Crystal record: BaCaP (P4/nmm)

This crystal was derived from BaCaSb (P4/nmm) by replacing Sb by P.

How was it computed?
We optimised the atoms and lattice with plane-wave PBEsol in VASP, keeping the symmetry. For comparison we relaxed it with the hybrid HSE06 (our DFT code), the machine-learned potential PET-MAD-S 1.6 and r2SCAN (our DFT code).

Computing times, on virtual CPUs of a shared AMD EPYC server
Method | k-points | One run
PBEsol (VASP) | 7×7×4 | not given
r2SCAN (our DFT code) | 7×7×4 | 18 s on 1 CPU
mBEEF (VASP) | 7×7×4 | not given
HSE06 (our DFT code) | 6×6×3 | 44 s on 2 CPUs
PET-MAD-S 1.6 | n/a | under 1 s on 1 CPU
One run is the wall time to compute the 6-atom cell from scratch, at fixed geometry with those k-points, plus any analysis of its bands, orbitals and charges, which differs between methods.

PBEsol: This metal's shear constants change too much with the k-mesh or smearing to give. The formation energy's elemental references include orthorhombic P. HSE06 tends to make a metal's bands too wide and its moments too large, so a GGA is often nearer to measurement. The density of states is a broadened average over interpolated bands, and can be 20% or more from the value at the Fermi level itself.

Where are the atoms?
Tetragonal, P4/nmm (No. 129, origin choice 1), with a = 4.639 Å, c = 8.036 Å
Ca 2a (0, 0, 0)
P 2c (0, 1/2, 0.219)
Ba 2c (1/2, 0, 0.377)

What is known of its stability?
At 0 K, PET-MAD-S 1.6 finds no imaginary vibration in a supercell of 48 atoms.

What does the calculation predict?
Property | PBEsol | HSE06 | PET-MAD-S 1.6 | r2SCAN
Formation energy (eV/atom) | −0.839 | −0.846 | −1.003 | −0.952
Volume per atom (Å³) | 28.82 | 30.26 | 29.70 | 30.21
Bulk modulus (GPa) | 35 | n/a | 39 | n/a
Density of states at E_F (states/eV per atom) | 1.10 | 0.89 | n/a | 1.02
Highest phonon at Γ (cm⁻¹) | 243 | 242 | 248 | 242

It has no band gap in PBEsol, and the states at the Fermi level are mainly Ca d and Ba d. It has none in HSE06 either. OFR2 in the program VASP has no result, as it failed a test of convergence.